Relaxed structures: ScPd2Zn3

The amount of Pt in ScPd2Zn3 was varied, by putting it in place of one Pd atom in cells of 36, 18 and 12 atoms. In each cell the atoms and the lattice relaxed.

ScPd2Zn3 (P6/mmm), relaxed in r2SCAN (our DFT code):
{"group": "P6/mmm", "cell": {"a": 5.075, "c": 4.303}, "sites": [["Pd", "2c", "1/3", "2/3", 0], ["Sc", "1a", 0, 0, 0], ["Zn", "3g", 0, 0.5, 0.5]]}

ScPd2Zn3 (P6/mmm), relaxed in vdW-DF3-opt2 (Quantum ESPRESSO):
{"group": "P6/mmm", "cell": {"a": 5.061, "c": 4.317}, "sites": [["Pd", "2c", "1/3", "2/3", 0], ["Sc", "1a", 0, 0, 0], ["Zn", "3g", 0, 0.5, 0.5]]}

ScPd2Zn3 (P6/mmm), relaxed in LAK (VASP):
{"group": "P6/mmm", "cell": {"a": 5.174, "c": 4.393}, "sites": [["Pd", "2c", "1/3", "2/3", 0], ["Sc", "1a", 0, 0, 0], ["Zn", "3g", 0, 0.5, 0.5]]}

ScPd2Zn3 (P6/mmm), relaxed in r2SCAN+SOC (our DFT code):
{"group": "P6/mmm", "cell": {"a": 5.073, "c": 4.305}, "sites": [["Pd", "2c", "1/3", "2/3", 0], ["Sc", "1a", 0, 0, 0], ["Zn", "3g", 0, 0.5, 0.5]]}

ScPd2Zn3 (P6/mmm), relaxed in HSE06 (our DFT code):
{"group": "P6/mmm", "cell": {"a": 5.117, "c": 4.322}, "sites": [["Pd", "2c", "1/3", "2/3", 0], ["Sc", "1a", 0, 0, 0], ["Zn", "3g", 0, 0.5, 0.5]]}

ScPd2Zn3 (P6/mmm), relaxed in HSEsol (our DFT code):
{"group": "P6/mmm", "cell": {"a": 5.057, "c": 4.277}, "sites": [["Pd", "2c", "1/3", "2/3", 0], ["Sc", "1a", 0, 0, 0], ["Zn", "3g", 0, 0.5, 0.5]]}

Pt substituting for Pd in ScPd2Zn3 (P6/mmm), 8.33% Pt, relaxed in r2SCAN (our DFT code):
{"group": "P-62m", "cell": {"a": 8.797, "c": 8.596}, "sites": [["Pd", "1b", 0, 0, 0.5], ["Pd", "2c", "1/3", "2/3", 0], ["Pd", "2d", "1/3", "2/3", 0.5], ["Pd", "3f", 0, 0.3356, 0], ["Pd", "3g", 0, 0.3326, 0.5], ["Pt", "1a", 0, 0, 0], ["Sc", "3f", 0, 0.6704, 0], ["Sc", "3g", 0, 0.6671, 0.5], ["Zn", "6i", 0, 0.1673, 0.2499], ["Zn", "12l", 0.1661, 0.5012, 0.2502]]}

Pt substituting for Pd in ScPd2Zn3 (P6/mmm), 8.33% Pt, relaxed in PBEsol (our DFT code):
{"group": "P-62m", "cell": {"a": 8.743, "c": 8.557}, "sites": [["Pd", "1b", 0, 0, 0.5], ["Pd", "2c", "1/3", "2/3", 0], ["Pd", "2d", "1/3", "2/3", 0.5], ["Pd", "3f", 0, 0.3353, 0], ["Pd", "3g", 0, 0.3328, 0.5], ["Pt", "1a", 0, 0, 0], ["Sc", "3f", 0, 0.6699, 0], ["Sc", "3g", 0, 0.667, 0.5], ["Zn", "6i", 0, 0.1673, 0.2501], ["Zn", "12l", 0.1661, 0.5011, 0.2502]]}

Pt substituting for Pd in ScPd2Zn3 (P6/mmm), 8.33% Pt, relaxed in vdW-DF3-opt2 (Quantum ESPRESSO):
{"group": "P-62m", "cell": {"a": 8.773, "c": 8.623}, "sites": [["Pd", "1b", 0, 0, 0.5], ["Pd", "2c", "1/3", "2/3", 0], ["Pd", "2d", "1/3", "2/3", 0.5], ["Pd", "3f", 0, 0.6645, 0], ["Pd", "3g", 0, 0.6672, 0.5], ["Pt", "1a", 0, 0, 0], ["Sc", "3f", 0, 0.33, 0], ["Sc", "3g", 0, 0.333, 0.5], ["Zn", "6i", 0, 0.8327, 0.25], ["Zn", "12l", 0.1661, 0.665, 0.2502]]}

Pt substituting for Pd in ScPd2Zn3 (P6/mmm), 8.33% Pt, relaxed in r2SCAN+SOC (our DFT code):
{"group": "P-62m", "cell": {"a": 8.797, "c": 8.592}, "sites": [["Pd", "1b", 0, 0, 0.5], ["Pd", "2c", "1/3", "2/3", 0], ["Pd", "2d", "1/3", "2/3", 0.5], ["Pd", "3f", 0, 0.3356, 0], ["Pd", "3g", 0, 0.3325, 0.5], ["Pt", "1a", 0, 0, 0], ["Sc", "3f", 0, 0.6707, 0], ["Sc", "3g", 0, 0.6672, 0.5], ["Zn", "6i", 0, 0.1673, 0.2497], ["Zn", "12l", 0.166, 0.5012, 0.2502]]}

Pt substituting for Pd in ScPd2Zn3 (P6/mmm), 8.33% Pt, relaxed in HSE06 (our DFT code):
{"group": "P-62m", "cell": {"a": 8.869, "c": 8.628}, "sites": [["Pd", "1b", 0, 0, 0.5], ["Pd", "2c", "1/3", "2/3", 0], ["Pd", "2d", "1/3", "2/3", 0.5], ["Pd", "3f", 0, 0.3354, 0], ["Pd", "3g", 0, 0.3324, 0.5], ["Pt", "1a", 0, 0, 0], ["Sc", "3f", 0, 0.6714, 0], ["Sc", "3g", 0, 0.6675, 0.5], ["Zn", "6i", 0, 0.1672, 0.2495], ["Zn", "12l", 0.1659, 0.5013, 0.2503]]}

Pt substituting for Pd in ScPd2Zn3 (P6/mmm), 8.33% Pt, relaxed in HSEsol (our DFT code):
{"group": "P-62m", "cell": {"a": 8.765, "c": 8.542}, "sites": [["Pd", "1b", 0, 0, 0.5], ["Pd", "2c", "1/3", "2/3", 0], ["Pd", "2d", "1/3", "2/3", 0.5], ["Pd", "3f", 0, 0.3352, 0], ["Pd", "3g", 0, 0.3325, 0.5], ["Pt", "1a", 0, 0, 0], ["Sc", "3f", 0, 0.6706, 0], ["Sc", "3g", 0, 0.6673, 0.5], ["Zn", "6i", 0, 0.1673, 0.2497], ["Zn", "12l", 0.1659, 0.5013, 0.2502]]}

Pt substituting for Pd in ScPd2Zn3 (P6/mmm), 16.7% Pt, relaxed in r2SCAN (our DFT code):
{"group": "R32", "cell": {"a": 8.796, "c": 12.904}, "sites": [["Pd", "6c", 0, 0, 0.1671], ["Pd", "9e", 0, 0.336, 0.5], ["Pt", "3b", 0, 0, 0.5], ["Sc", "9e", 0, 0.6701, 0.5], ["Zn", "9d", 0, 0.166, 0], ["Zn", "18f", 0.0009, 0.1676, 0.6665]]}

Pt substituting for Pd in ScPd2Zn3 (P6/mmm), 16.7% Pt, relaxed in PBEsol (our DFT code):
{"group": "R32", "cell": {"a": 8.74, "c": 12.85}, "sites": [["Pd", "6c", 0, 0, 0.167], ["Pd", "9e", 0, 0.3355, 0.5], ["Pt", "3b", 0, 0, 0.5], ["Sc", "9e", 0, 0.6696, 0.5], ["Zn", "9d", 0, 0.1661, 0], ["Zn", "18f", 0.001, 0.1676, 0.6666]]}

Pt substituting for Pd in ScPd2Zn3 (P6/mmm), 16.7% Pt, relaxed in vdW-DF3-opt2 (Quantum ESPRESSO):
{"group": "R32", "cell": {"a": 8.769, "c": 12.95}, "sites": [["Pd", "6c", 0, 0, 0.1671], ["Pd", "9e", 0, 0.3358, 0.5], ["Pt", "3b", 0, 0, 0.5], ["Sc", "9e", 0, 0.6697, 0.5], ["Zn", "9d", 0, 0.166, 0], ["Zn", "18f", 0.001, 0.1676, 0.6666]]}

Pt substituting for Pd in ScPd2Zn3 (P6/mmm), 16.7% Pt, relaxed in r2SCAN+SOC (our DFT code):
{"group": "R32", "cell": {"a": 8.793, "c": 12.905}, "sites": [["Pd", "6c", 0, 0, 0.1672], ["Pd", "9e", 0, 0.336, 0.5], ["Pt", "3b", 0, 0, 0.5], ["Sc", "9e", 0, 0.6704, 0.5], ["Zn", "9d", 0, 0.166, 0], ["Zn", "18f", 0.0012, 0.1677, 0.6664]]}

Pt substituting for Pd in ScPd2Zn3 (P6/mmm), 16.7% Pt, relaxed in HSE06 (our DFT code):
{"group": "R32", "cell": {"a": 8.866, "c": 12.955}, "sites": [["Pd", "6c", 0, 0, 0.1671], ["Pd", "9e", 0, 0.3359, 0.5], ["Pt", "3b", 0, 0, 0.5], ["Sc", "9e", 0, 0.6709, 0.5], ["Zn", "9d", 0, 0.1661, 0], ["Zn", "18f", 0.0008, 0.1674, 0.6662]]}

Pt substituting for Pd in ScPd2Zn3 (P6/mmm), 16.7% Pt, relaxed in HSEsol (our DFT code):
{"group": "R32", "cell": {"a": 8.763, "c": 12.827}, "sites": [["Pd", "6c", 0, 0, 0.167], ["Pd", "9e", 0, 0.3357, 0.5], ["Pt", "3b", 0, 0, 0.5], ["Sc", "9e", 0, 0.6702, 0.5], ["Zn", "9d", 0, 0.1661, 0], ["Zn", "18f", 0.0007, 0.1674, 0.6664]]}

Pt substituting for Pd in ScPd2Zn3 (P6/mmm), 25% Pt, relaxed in r2SCAN (our DFT code):
12
Lattice="5.0831 0 0 -2.5416 4.4021 0 0 0 8.589" pbc="T T T"
Sc 0 0 0
Pd 2.542 1.467 0
Pt 0 2.935 0
Zn 2.542 0.001 2.149
Zn 1.271 2.201 2.149
Zn 3.812 2.201 2.149
Sc 0 0 4.295
Pd 2.542 1.467 4.295
Pd 0 2.935 4.295
Zn 2.542 0.001 6.44
Zn 1.271 2.201 6.44
Zn 3.812 2.201 6.44

Pt substituting for Pd in ScPd2Zn3 (P6/mmm), 25% Pt, relaxed in PBEsol (our DFT code):
12
Lattice="5.0521 0 0 -2.5261 4.3753 0 0 0 8.5524" pbc="T T T"
Sc 0 0 0
Pd 2.526 1.458 0
Pt 0 2.917 0
Zn 2.526 0.001 2.141
Zn 1.264 2.187 2.141
Zn 3.788 2.187 2.141
Sc 0 0 4.276
Pd 2.526 1.458 4.276
Pd 0 2.917 4.276
Zn 2.526 0.001 6.411
Zn 1.264 2.187 6.411
Zn 3.788 2.187 6.411

Pt substituting for Pd in ScPd2Zn3 (P6/mmm), 25% Pt, relaxed in vdW-DF3-opt2 (Quantum ESPRESSO):
12
Lattice="5.0695 0 0 -2.5347 4.3903 0 0 0 8.6156" pbc="T T T"
Sc 0 0 0
Pd 2.535 1.463 0
Pt 0 2.927 0
Zn 2.535 0.001 2.157
Zn 1.268 2.195 2.157
Zn 3.801 2.195 2.157
Sc 0 0 4.308
Pd 2.535 1.463 4.308
Pd 0 2.927 4.308
Zn 2.535 0.001 6.459
Zn 1.268 2.195 6.459
Zn 3.801 2.195 6.459

Pt substituting for Pd in ScPd2Zn3 (P6/mmm), 25% Pt, relaxed in r2SCAN+SOC (our DFT code):
12
Lattice="5.0828 0 0 -2.5414 4.4018 0 0 0 8.5829" pbc="T T T"
Sc 0 0 0
Pd 2.541 1.467 0
Pt 0 2.935 0
Zn 2.541 0 2.147
Zn -1.271 2.201 2.147
Zn 1.271 2.201 2.147
Sc 0 0 4.291
Pd 2.541 1.467 4.291
Pd 0 2.935 4.291
Zn 2.541 0 6.436
Zn -1.271 2.201 6.436
Zn 1.271 2.201 6.436

Pt substituting for Pd in ScPd2Zn3 (P6/mmm), 25% Pt, relaxed in HSE06 (our DFT code):
12
Lattice="5.1208 0 0 -2.5604 4.4348 0 0 0 8.6235" pbc="T T T"
Sc 0 0 0
Pd 2.56 1.478 0
Pt 0 2.957 0
Zn 2.56 0 2.155
Zn -1.28 2.217 2.155
Zn 1.28 2.217 2.155
Sc 0 0 4.312
Pd 2.56 1.478 4.312
Pd 0 2.957 4.312
Zn 2.56 0 6.468
Zn -1.28 2.217 6.468
Zn 1.28 2.217 6.468

Pt substituting for Pd in ScPd2Zn3 (P6/mmm), 25% Pt, relaxed in HSEsol (our DFT code):
12
Lattice="5.0625 0 0 -2.5312 4.3842 0 0 0 8.54" pbc="T T T"
Sc 0 0 0
Pd 2.531 1.461 0
Pt 0 2.923 0
Zn 2.531 0 2.136
Zn -1.266 2.192 2.136
Zn 1.266 2.192 2.136
Sc 0 0 4.27
Pd 2.531 1.461 4.27
Pd 0 2.923 4.27
Zn 2.531 0 6.404
Zn -1.266 2.192 6.404
Zn 1.266 2.192 6.404
